Relaxed structures: FeRh2In

A uniaxial stress strained FeRh2In along [100]. Positive strain is tensile. The atoms and the rest of the lattice relaxed, so that the only stress is the imposed one.

FeRh2In (P4/mmm), spin-polarized, relaxed in N12 (VASP):
{"group": "P4/mmm", "cell": {"a": 3.104, "c": 6.108}, "sites": [["Fe", "1c", 0.5, 0.5, 0], ["In", "1d", 0.5, 0.5, 0.5], ["Rh", "2g", 0, 0, 0.2285]]}

FeRh2In (P4/mmm), spin-polarized, relaxed in HSE06 (our DFT code):
{"group": "P4/mmm", "cell": {"a": 3.081, "c": 6.323}, "sites": [["Fe", "1c", 0.5, 0.5, 0], ["In", "1d", 0.5, 0.5, 0.5], ["Rh", "2g", 0, 0, 0.2274]]}

FeRh2In (P4/mmm), -1.5% uniaxial strain along [100], spin-polarized, relaxed in r2SCAN (our DFT code):
{"group": "Pmmm", "cell": {"a": 3.041, "b": 3.136, "c": 6.258}, "sites": [["Fe", "1f", 0.5, 0.5, 0], ["In", "1h", 0.5, 0.5, 0.5], ["Rh", "2q", 0, 0, 0.2278]]}

FeRh2In (P4/mmm), -1.5% uniaxial strain along [100], spin-polarized, relaxed in PBEsol (our DFT code):
{"group": "Pmmm", "cell": {"a": 3.043, "b": 3.138, "c": 6.12}, "sites": [["Fe", "1f", 0.5, 0.5, 0], ["In", "1h", 0.5, 0.5, 0.5], ["Rh", "2q", 0, 0, 0.2286]]}

FeRh2In (P4/mmm), -1.5% uniaxial strain along [100], spin-polarized, relaxed in N12 (VASP):
{"group": "Pmmm", "cell": {"a": 3.057, "b": 3.145, "c": 6.113}, "sites": [["Fe", "1f", 0.5, 0.5, 0], ["In", "1h", 0.5, 0.5, 0.5], ["Rh", "2q", 0, 0, 0.2283]]}

FeRh2In (P4/mmm), -1.5% uniaxial strain along [100], spin-polarized, relaxed in r2SCAN+rVV10 (our DFT code):
{"group": "Pmmm", "cell": {"a": 3.031, "b": 3.125, "c": 6.232}, "sites": [["Fe", "1f", 0.5, 0.5, 0], ["In", "1h", 0.5, 0.5, 0.5], ["Rh", "2q", 0, 0, 0.2281]]}

FeRh2In (P4/mmm), -1.5% uniaxial strain along [100], spin-polarized, relaxed in HSE06 (our DFT code):
{"group": "Pmmm", "cell": {"a": 3.035, "b": 3.093, "c": 6.361}, "sites": [["Fe", "1f", 0.5, 0.5, 0], ["In", "1h", 0.5, 0.5, 0.5], ["Rh", "2q", 0, 0, 0.2268]]}

FeRh2In (P4/mmm), -3% uniaxial strain along [100], spin-polarized, relaxed in r2SCAN (our DFT code):
{"group": "Pmmm", "cell": {"a": 2.995, "b": 3.166, "c": 6.267}, "sites": [["Fe", "1f", 0.5, 0.5, 0], ["In", "1h", 0.5, 0.5, 0.5], ["Rh", "2q", 0, 0, 0.2275]]}

FeRh2In (P4/mmm), -3% uniaxial strain along [100], spin-polarized, relaxed in PBEsol (our DFT code):
{"group": "Pmmm", "cell": {"a": 2.997, "b": 3.186, "c": 6.111}, "sites": [["Fe", "1f", 0.5, 0.5, 0], ["In", "1h", 0.5, 0.5, 0.5], ["Rh", "2q", 0, 0, 0.2285]]}

FeRh2In (P4/mmm), -3% uniaxial strain along [100], spin-polarized, relaxed in N12 (VASP):
{"group": "Pmmm", "cell": {"a": 3.011, "b": 3.188, "c": 6.113}, "sites": [["Fe", "1f", 0.5, 0.5, 0], ["In", "1h", 0.5, 0.5, 0.5], ["Rh", "2q", 0, 0, 0.2282]]}

FeRh2In (P4/mmm), -3% uniaxial strain along [100], spin-polarized, relaxed in r2SCAN+rVV10 (our DFT code):
{"group": "Pmmm", "cell": {"a": 2.985, "b": 3.156, "c": 6.239}, "sites": [["Fe", "1f", 0.5, 0.5, 0], ["In", "1h", 0.5, 0.5, 0.5], ["Rh", "2q", 0, 0, 0.2278]]}

FeRh2In (P4/mmm), -3% uniaxial strain along [100], spin-polarized, relaxed in HSE06 (our DFT code):
{"group": "Pmmm", "cell": {"a": 2.989, "b": 3.108, "c": 6.392}, "sites": [["Fe", "1f", 0.5, 0.5, 0], ["In", "1h", 0.5, 0.5, 0.5], ["Rh", "2q", 0, 0, 0.2263]]}

FeRh2In (P4/mmm), -4.5% uniaxial strain along [100], spin-polarized, relaxed in r2SCAN (our DFT code):
{"group": "Pmmm", "cell": {"a": 2.949, "b": 3.197, "c": 6.27}, "sites": [["Fe", "1f", 0.5, 0.5, 0], ["In", "1h", 0.5, 0.5, 0.5], ["Rh", "2q", 0, 0, 0.2273]]}

FeRh2In (P4/mmm), -4.5% uniaxial strain along [100], spin-polarized, relaxed in PBEsol (our DFT code):
{"group": "Pmmm", "cell": {"a": 2.951, "b": 3.223, "c": 6.114}, "sites": [["Fe", "1f", 0.5, 0.5, 0], ["In", "1h", 0.5, 0.5, 0.5], ["Rh", "2q", 0, 0, 0.2282]]}

FeRh2In (P4/mmm), -4.5% uniaxial strain along [100], spin-polarized, relaxed in N12 (VASP):
{"group": "Pmmm", "cell": {"a": 2.964, "b": 3.223, "c": 6.122}, "sites": [["Fe", "1f", 0.5, 0.5, 0], ["In", "1h", 0.5, 0.5, 0.5], ["Rh", "2q", 0, 0, 0.228]]}

FeRh2In (P4/mmm), -4.5% uniaxial strain along [100], spin-polarized, relaxed in r2SCAN+rVV10 (our DFT code):
{"group": "Pmmm", "cell": {"a": 2.939, "b": 3.187, "c": 6.245}, "sites": [["Fe", "1f", 0.5, 0.5, 0], ["In", "1h", 0.5, 0.5, 0.5], ["Rh", "2q", 0, 0, 0.2275]]}

FeRh2In (P4/mmm), -4.5% uniaxial strain along [100], spin-polarized, relaxed in HSE06 (our DFT code):
{"group": "Pmmm", "cell": {"a": 2.943, "b": 3.127, "c": 6.42}, "sites": [["Fe", "1f", 0.5, 0.5, 0], ["In", "1h", 0.5, 0.5, 0.5], ["Rh", "2q", 0, 0, 0.226]]}

FeRh2In (P4/mmm), -4.5% uniaxial strain along [100], other dimensions held, spin-polarized, relaxed in r2SCAN (our DFT code):
{"group": "Pmmm", "cell": {"a": 2.949, "b": 3.088, "c": 6.27}, "sites": [["Fe", "1f", 0.5, 0.5, 0], ["In", "1h", 0.5, 0.5, 0.5], ["Rh", "2q", 0, 0, 0.2272]]}

FeRh2In (P4/mmm), -4.5% uniaxial strain along [100], other dimensions held, spin-polarized, relaxed in PBEsol (our DFT code):
{"group": "Pmmm", "cell": {"a": 2.951, "b": 3.09, "c": 6.125}, "sites": [["Fe", "1f", 0.5, 0.5, 0], ["In", "1h", 0.5, 0.5, 0.5], ["Rh", "2q", 0, 0, 0.2282]]}

FeRh2In (P4/mmm), -4.5% uniaxial strain along [100], other dimensions held, spin-polarized, relaxed in N12 (VASP):
{"group": "Pmmm", "cell": {"a": 2.964, "b": 3.104, "c": 6.108}, "sites": [["Fe", "1f", 0.5, 0.5, 0], ["In", "1h", 0.5, 0.5, 0.5], ["Rh", "2q", 0, 0, 0.2281]]}

FeRh2In (P4/mmm), -4.5% uniaxial strain along [100], other dimensions held, spin-polarized, relaxed in r2SCAN+rVV10 (our DFT code):
{"group": "Pmmm", "cell": {"a": 2.939, "b": 3.077, "c": 6.243}, "sites": [["Fe", "1f", 0.5, 0.5, 0], ["In", "1h", 0.5, 0.5, 0.5], ["Rh", "2q", 0, 0, 0.2274]]}

FeRh2In (P4/mmm), -4.5% uniaxial strain along [100], other dimensions held, spin-polarized, relaxed in HSE06 (our DFT code):
{"group": "Pmmm", "cell": {"a": 2.943, "b": 3.081, "c": 6.322}, "sites": [["Fe", "1f", 0.5, 0.5, 0], ["In", "1h", 0.5, 0.5, 0.5], ["Rh", "2q", 0, 0, 0.2269]]}
